Computed properties of Ni3Pd (I4/mmm)

This crystal was modelled from Ni3Cu (R-3m; itself made from Ni by substitution) by relaxing it anew from a structure of space group Cmmm, then replacing Cu by Pd, then relaxing it anew from a structure of space group I4/mmm.

Method
PBE: plane-wave DFT (VASP), gave the structure
PET-OMat-S: machine-learned potential, relaxed for itself

Computing times, on virtual CPUs of a shared server
Method | k-points | One run
PBE (VASP) | 14×14×14 | 2.1 min on 2 CPUs
PET-OMat-S | n/a | under 1 s on 1 CPU
One run is the wall time to compute the 4-atom cell from scratch, at fixed geometry with those k-points, plus any analysis of its bands, orbitals and charges, which differs between methods.

The density of states is a broadened average over interpolated bands, and can be 20% or more from the value at the Fermi level itself. The Fermi velocity is from interpolated bands, which at times puts it 10 to 20% too low. Bulk Ni3Pd (I4/mmm) was computed with parallel spins. At its relaxed geometry under PBE, the lower of two antiparallel starts ends about 70 meV per magnetic atom higher, and no other order was tried.

Properties
Property | Method and value
Formation energy (eV/atom) | PBE gives 0.031, PET-OMat-S gives 0.027
Spin moment per atom (μB) | PBE gives 0.58
Volume per atom (Å³) | PBE gives 12.09, PET-OMat-S gives 12.00
Bulk modulus (GPa) | PET-OMat-S gives 188
Density of states at E_F (states/eV per atom) | PBE gives 1.69
Mean Fermi velocity (10⁵ m/s) | PBE gives 2.4

It has no band gap in PBE, and the states at the Fermi level are mainly Ni d.

Experiment
The measured saturation moment per atom is 0.59 μB (quoted by Singh, 2002; on samples of about this composition whose sites are disordered; it includes the orbital moment), while PBE gives 0.58 μB.

Stability
At 0 K, PET-OMat-S finds no imaginary vibration in a supercell of 32 atoms. In PBE it is unstable against its elements.

Structure
The crystal is tetragonal (I4/mmm). Its primitive cell in extended XYZ format, in Å:
4
Lattice="-1.8235 1.8235 3.6362 1.8235 -1.8235 3.6362 1.8235 1.8235 -3.6362" pbc="T T T"
Ni 0 1.824 1.818
Ni 1.824 0 1.818
Ni 0 0 3.636
Pd 0 0 0